Relaxed structures: PbN3Cl

In PbN3Cl, every Cl atom was replaced by Br or I. Each began in the structure of PbN3Cl, and the atoms and the lattice relaxed within its symmetry.

PbN3Cl (P21/m), relaxed in MS1 (VASP):
{"group": "P2_1/m", "cell": {"a": 5.487, "b": 4.266, "c": 7.666, "beta": 100.23}, "sites": [["Cl", "2e", 0.2597, 0.25, 0.5462], ["N", "2e", 0.1264, 0.75, 0.8772], ["N", "2e", 0.3412, 0.75, 0.8634], ["N", "2e", 0.4487, 0.25, 0.1451], ["Pb", "2e", 0.1486, 0.75, 0.2646]]}

PbN3Br (P21/m), relaxed in MS1 (VASP):
{"group": "P2_1/m", "cell": {"a": 5.635, "b": 4.388, "c": 7.822, "beta": 100.81}, "sites": [["Br", "2e", 0.2671, 0.25, 0.5486], ["N", "2e", 0.1282, 0.75, 0.8826], ["N", "2e", 0.3393, 0.75, 0.8712], ["N", "2e", 0.4567, 0.25, 0.1365], ["Pb", "2e", 0.1306, 0.75, 0.2528]]}

PbN3Br (P21/m), relaxed in HSE06 (VASP):
{"group": "P2_1/m", "cell": {"a": 5.576, "b": 4.349, "c": 7.841, "beta": 100.51}, "sites": [["Br", "2e", 0.2654, 0.25, 0.5475], ["N", "2e", 0.1308, 0.75, 0.88], ["N", "2e", 0.3412, 0.75, 0.8687], ["N", "2e", 0.4541, 0.25, 0.1397], ["Pb", "2e", 0.1427, 0.75, 0.2536]]}

PbN3I (P21/m), unstable to distortion according to a learned potential, relaxed in PBEsol (VASP):
{"group": "P2_1/m", "cell": {"a": 5.728, "b": 4.452, "c": 7.957, "beta": 102.79}, "sites": [["I", "2e", 0.2731, 0.25, 0.554], ["N", "2e", 0.134, 0.75, 0.8908], ["N", "2e", 0.3409, 0.75, 0.8806], ["N", "2e", 0.4585, 0.25, 0.1282], ["Pb", "2e", 0.1397, 0.75, 0.2382]]}

PbN3I (P21/m), unstable to distortion according to a learned potential, relaxed in HSE06 (VASP) (doubtful: this method may have relaxed the cell to another structure than the given one):
{"group": "P2_1/m", "cell": {"a": 6.1, "b": 4.458, "c": 8.106, "beta": 100.94}, "sites": [["I", "2e", 0.272, 0.25, 0.5468], ["N", "2e", 0.1299, 0.75, 0.8854], ["N", "2e", 0.3257, 0.75, 0.8787], ["N", "2e", 0.488, 0.25, 0.1275], ["Pb", "2e", 0.0966, 0.75, 0.2409]]}

PbN3Br (P21/m), held on the lattice of PbN3Cl, relaxed in r2SCAN (VASP):
{"group": "P2_1/m", "cell": {"a": 5.419, "b": 4.24, "c": 7.591, "beta": 100.92}, "sites": [["Br", "2e", 0.2676, 0.25, 0.5529], ["N", "2e", 0.1323, 0.75, 0.8817], ["N", "2e", 0.3487, 0.75, 0.8711], ["N", "2e", 0.4379, 0.25, 0.1353], ["Pb", "2e", 0.1637, 0.75, 0.2514]]}

PbN3Br (P21/m), held on the lattice of PbN3Cl, relaxed in PBEsol (VASP):
{"group": "P2_1/m", "cell": {"a": 5.381, "b": 4.174, "c": 7.541, "beta": 100.8}, "sites": [["Br", "2e", 0.2677, 0.25, 0.5522], ["N", "2e", 0.1307, 0.75, 0.8814], ["N", "2e", 0.3486, 0.75, 0.8696], ["N", "2e", 0.4358, 0.25, 0.1379], ["Pb", "2e", 0.1657, 0.75, 0.2517]]}

PbN3Br (P21/m), held on the lattice of PbN3Cl, relaxed in MS1 (VASP):
{"group": "P2_1/m", "cell": {"a": 5.488, "b": 4.267, "c": 7.664, "beta": 100.26}, "sites": [["Br", "2e", 0.2677, 0.25, 0.551], ["N", "2e", 0.1295, 0.75, 0.8834], ["N", "2e", 0.3442, 0.75, 0.8705], ["N", "2e", 0.4454, 0.25, 0.1372], ["Pb", "2e", 0.1539, 0.75, 0.2528]]}

PbN3Br (P21/m), held on the lattice of PbN3Cl, relaxed in HSE06 (VASP):
{"group": "P2_1/m", "cell": {"a": 5.458, "b": 4.235, "c": 7.686, "beta": 100.13}, "sites": [["Br", "2e", 0.2664, 0.25, 0.5504], ["N", "2e", 0.1315, 0.75, 0.8815], ["N", "2e", 0.3448, 0.75, 0.8691], ["N", "2e", 0.4455, 0.25, 0.1396], ["Pb", "2e", 0.1607, 0.75, 0.2532]]}
